Relaxed structures: Ni6CoSi7

Biaxial strain was applied to Ni6CoSi7 in the (100) plane. Positive strain is tensile. The atoms and the rest of the lattice relaxed, so that the only stress is the imposed one.

Ni6CoSi7 (P4/mmm), relaxed in r2SCAN:
{"group": "P4/mmm", "cell": {"a": 2.773, "c": 19.769}, "sites": [["Co", "1a", 0, 0, 0], ["Ni", "2g", 0, 0, 0.141], ["Ni", "2g", 0, 0, 0.2837], ["Ni", "2g", 0, 0, 0.4281], ["Si", "1d", 0.5, 0.5, 0.5], ["Si", "2h", 0.5, 0.5, 0.0677], ["Si", "2h", 0.5, 0.5, 0.2106], ["Si", "2h", 0.5, 0.5, 0.3553]]}

Ni6CoSi7 (P4/mmm), relaxed in HSE06:
{"group": "P4/mmm", "cell": {"a": 2.759, "c": 19.939}, "sites": [["Co", "1a", 0, 0, 0], ["Ni", "2g", 0, 0, 0.1411], ["Ni", "2g", 0, 0, 0.2832], ["Ni", "2g", 0, 0, 0.4276], ["Si", "1d", 0.5, 0.5, 0.5], ["Si", "2h", 0.5, 0.5, 0.0664], ["Si", "2h", 0.5, 0.5, 0.2095], ["Si", "2h", 0.5, 0.5, 0.3546]]}

Ni6CoSi7 (P4/mmm), -0.5% biaxial strain in the (100) plane, relaxed in r2SCAN:
{"group": "Pmmm", "cell": {"a": 2.759, "b": 2.796, "c": 19.671}, "sites": [["Co", "1a", 0, 0, 0], ["Ni", "2q", 0, 0, 0.1412], ["Ni", "2q", 0, 0, 0.2838], ["Ni", "2q", 0, 0, 0.4282], ["Si", "1h", 0.5, 0.5, 0.5], ["Si", "2t", 0.5, 0.5, 0.0678], ["Si", "2t", 0.5, 0.5, 0.2106], ["Si", "2t", 0.5, 0.5, 0.3554]]}

Ni6CoSi7 (P4/mmm), -0.5% biaxial strain in the (100) plane, relaxed in PBEsol:
{"group": "Pmmm", "cell": {"a": 2.767, "b": 2.802, "c": 19.665}, "sites": [["Co", "1a", 0, 0, 0], ["Ni", "2q", 0, 0, 0.141], ["Ni", "2q", 0, 0, 0.2839], ["Ni", "2q", 0, 0, 0.4283], ["Si", "1h", 0.5, 0.5, 0.5], ["Si", "2t", 0.5, 0.5, 0.0679], ["Si", "2t", 0.5, 0.5, 0.2109], ["Si", "2t", 0.5, 0.5, 0.3555]]}

Ni6CoSi7 (P4/mmm), -0.5% biaxial strain in the (100) plane, relaxed in HSE06:
{"group": "Pmmm", "cell": {"a": 2.745, "b": 2.783, "c": 19.836}, "sites": [["Co", "1a", 0, 0, 0], ["Ni", "2q", 0, 0, 0.1414], ["Ni", "2q", 0, 0, 0.2835], ["Ni", "2q", 0, 0, 0.4278], ["Si", "1h", 0.5, 0.5, 0.5], ["Si", "2t", 0.5, 0.5, 0.0666], ["Si", "2t", 0.5, 0.5, 0.2098], ["Si", "2t", 0.5, 0.5, 0.3548]]}

Ni6CoSi7 (P4/mmm), -1% biaxial strain in the (100) plane, relaxed in r2SCAN:
{"group": "Pmmm", "cell": {"a": 2.745, "b": 2.825, "c": 19.572}, "sites": [["Co", "1a", 0, 0, 0], ["Ni", "2q", 0, 0, 0.1414], ["Ni", "2q", 0, 0, 0.284], ["Ni", "2q", 0, 0, 0.4284], ["Si", "1h", 0.5, 0.5, 0.5], ["Si", "2t", 0.5, 0.5, 0.0679], ["Si", "2t", 0.5, 0.5, 0.2109], ["Si", "2t", 0.5, 0.5, 0.3556]]}

Ni6CoSi7 (P4/mmm), -1% biaxial strain in the (100) plane, relaxed in PBEsol:
{"group": "Pmmm", "cell": {"a": 2.753, "b": 2.829, "c": 19.566}, "sites": [["Co", "1a", 0, 0, 0], ["Ni", "2q", 0, 0, 0.1412], ["Ni", "2q", 0, 0, 0.2841], ["Ni", "2q", 0, 0, 0.4284], ["Si", "1h", 0.5, 0.5, 0.5], ["Si", "2t", 0.5, 0.5, 0.068], ["Si", "2t", 0.5, 0.5, 0.2111], ["Si", "2t", 0.5, 0.5, 0.3557]]}

Ni6CoSi7 (P4/mmm), -1% biaxial strain in the (100) plane, relaxed in HSE06:
{"group": "Pmmm", "cell": {"a": 2.731, "b": 2.811, "c": 19.737}, "sites": [["Co", "1a", 0, 0, 0], ["Ni", "2q", 0, 0, 0.1417], ["Ni", "2q", 0, 0, 0.2838], ["Ni", "2q", 0, 0, 0.4281], ["Si", "1h", 0.5, 0.5, 0.5], ["Si", "2t", 0.5, 0.5, 0.0668], ["Si", "2t", 0.5, 0.5, 0.2101], ["Si", "2t", 0.5, 0.5, 0.3551]]}

Ni6CoSi7 (P4/mmm), -1.5% biaxial strain in the (100) plane, relaxed in r2SCAN:
{"group": "Pmmm", "cell": {"a": 2.731, "b": 2.854, "c": 19.473}, "sites": [["Co", "1a", 0, 0, 0], ["Ni", "2q", 0, 0, 0.1416], ["Ni", "2q", 0, 0, 0.2842], ["Ni", "2q", 0, 0, 0.4284], ["Si", "1h", 0.5, 0.5, 0.5], ["Si", "2t", 0.5, 0.5, 0.068], ["Si", "2t", 0.5, 0.5, 0.2111], ["Si", "2t", 0.5, 0.5, 0.3557]]}

Ni6CoSi7 (P4/mmm), -1.5% biaxial strain in the (100) plane, relaxed in PBEsol:
{"group": "Pmmm", "cell": {"a": 2.739, "b": 2.859, "c": 19.468}, "sites": [["Co", "1a", 0, 0, 0], ["Ni", "2q", 0, 0, 0.1414], ["Ni", "2q", 0, 0, 0.2843], ["Ni", "2q", 0, 0, 0.4284], ["Si", "1h", 0.5, 0.5, 0.5], ["Si", "2t", 0.5, 0.5, 0.0682], ["Si", "2t", 0.5, 0.5, 0.2113], ["Si", "2t", 0.5, 0.5, 0.3559]]}

Ni6CoSi7 (P4/mmm), -1.5% biaxial strain in the (100) plane, relaxed in HSE06:
{"group": "Pmmm", "cell": {"a": 2.718, "b": 2.836, "c": 19.637}, "sites": [["Co", "1a", 0, 0, 0], ["Ni", "2q", 0, 0, 0.1419], ["Ni", "2q", 0, 0, 0.2839], ["Ni", "2q", 0, 0, 0.4283], ["Si", "1h", 0.5, 0.5, 0.5], ["Si", "2t", 0.5, 0.5, 0.067], ["Si", "2t", 0.5, 0.5, 0.2103], ["Si", "2t", 0.5, 0.5, 0.3553]]}

Ni6CoSi7 (P4/mmm), -1.5% biaxial strain in the (100) plane, other dimensions held, relaxed in r2SCAN:
{"group": "Pmmm", "cell": {"a": 2.731, "b": 2.773, "c": 19.473}, "sites": [["Co", "1a", 0, 0, 0], ["Ni", "2q", 0, 0, 0.1413], ["Ni", "2q", 0, 0, 0.2839], ["Ni", "2q", 0, 0, 0.4282], ["Si", "1h", 0.5, 0.5, 0.5], ["Si", "2t", 0.5, 0.5, 0.068], ["Si", "2t", 0.5, 0.5, 0.2109], ["Si", "2t", 0.5, 0.5, 0.3555]]}

Ni6CoSi7 (P4/mmm), -1.5% biaxial strain in the (100) plane, other dimensions held, relaxed in PBEsol:
{"group": "Pmmm", "cell": {"a": 2.739, "b": 2.781, "c": 19.468}, "sites": [["Co", "1a", 0, 0, 0], ["Ni", "2q", 0, 0, 0.1412], ["Ni", "2q", 0, 0, 0.2841], ["Ni", "2q", 0, 0, 0.4284], ["Si", "1h", 0.5, 0.5, 0.5], ["Si", "2t", 0.5, 0.5, 0.0681], ["Si", "2t", 0.5, 0.5, 0.2111], ["Si", "2t", 0.5, 0.5, 0.3556]]}

Ni6CoSi7 (P4/mmm), -1.5% biaxial strain in the (100) plane, other dimensions held, relaxed in HSE06:
{"group": "Pmmm", "cell": {"a": 2.718, "b": 2.759, "c": 19.637}, "sites": [["Co", "1a", 0, 0, 0], ["Ni", "2q", 0, 0, 0.1418], ["Ni", "2q", 0, 0, 0.284], ["Ni", "2q", 0, 0, 0.4281], ["Si", "1h", 0.5, 0.5, 0.5], ["Si", "2t", 0.5, 0.5, 0.067], ["Si", "2t", 0.5, 0.5, 0.2104], ["Si", "2t", 0.5, 0.5, 0.3552]]}
